Monoclinic AlGa3O4 from first principles

AlGa3O4 was derived from GaO (Immm) by replacing 25% of the Ga by Al in an ordered pattern.

r2SCAN: meta-GGA DFT (our DFT code), gave the structure
HSE06: hybrid DFT (our DFT code), at the r2SCAN geometry
PBEsol: plane-wave DFT (our DFT code), relaxed for itself

Computing times, on virtual CPUs of a shared AMD EPYC server
Method | k-points | One run
r2SCAN (our DFT code) | 6×6×5 | 55 s on 1 CPU
PBEsol (our DFT code) | 6×6×5 | 30 s on 1 CPU
r2SCAN+D3(BJ)-ATM (our DFT code) | 6×6×5 | 34 s on 1 CPU
HSE06 (our DFT code) | 4×4×3 | 45 s on 1 CPU
r2SCANh (our DFT code) | 4×4×3 | 71 s on 1 CPU
One run is the wall time to compute the 8-atom cell from scratch, at fixed geometry with those k-points, plus any analysis of its bands, orbitals and charges, which differs between methods.

Property | r2SCAN | HSE06 | PBEsol
Band gap (eV) | 2.82 | 3.47 | 2.14
Formation energy (eV/atom) | −1.937 | n/a | −1.802
Volume per atom (Å³) | 13.21 | n/a | 13.25
Mean static permittivity | 15.7 | n/a | 15.3
Bulk modulus (GPa) | n/a | n/a | 100
Harmonic-mean electron mass (m_e) | 0.344 | n/a | 0.316

In r2SCAN the gap is nearly direct in this ordered cell; the valence edge is mainly O p and Ga p; the conduction edge is mainly Ga s and O s. RPA@r2SCAN in the program VASP has no result, as it didn't converge within the allowed steps.

At 0 K, r2SCAN finds no imaginary vibration at the zone centre. Its r2SCAN energy of mixing from GaO and AlO in the Immm structure is −30 meV/atom.

data_AlGa3O4
_symmetry_space_group_name_H-M 'C2'
_symmetry_Int_Tables_number 5
_cell_length_a 5.098
_cell_length_b 8.245
_cell_length_c 5.101
_cell_angle_alpha 90
_cell_angle_beta 99.57
_cell_angle_gamma 90
loop_
_atom_site_label
_atom_site_fract_x
_atom_site_fract_y
_atom_site_fract_z
O1 0.2503 0.2662 0.2415
O2 0.2562 0.2236 0.7345
Al1 0 0.6689 0.5
Ga1 0 0.1407 0
Ga2 0 0.8478 0
Ga3 0 0.363 0.5